Relaxed structures: TaRuN2

In TaRuN2, every Ta atom was replaced by V or Nb. Each began in the structure of TaRuN2, and the atoms and the lattice relaxed within its symmetry.

TaRuN2 (P-6), unstable to distortion according to a learned potential, relaxed in PBEsol (VASP):
{"group": "P-6", "cell": {"a": 5.118, "c": 5.718}, "sites": [["N", "6l", 0.3842, 0.0013, 0.2478], ["Ru", "1c", "1/3", "2/3", 0], ["Ru", "2g", 0, 0, 0.2572], ["Ta", "1d", "1/3", "2/3", 0.5], ["Ta", "1e", "2/3", "1/3", 0], ["Ta", "1f", "2/3", "1/3", 0.5]]}

VRuN2 (P-6), held on the lattice of TaRuN2, relaxed in PBEsol (VASP):
{"group": "P-6", "cell": {"a": 5.118, "c": 5.718}, "sites": [["N", "6l", 0.3837, 0.0064, 0.2537], ["Ru", "1c", "1/3", "2/3", 0], ["Ru", "2g", 0, 0, 0.2678], ["V", "1d", "1/3", "2/3", 0.5], ["V", "1e", "2/3", "1/3", 0], ["V", "1f", "2/3", "1/3", 0.5]]}
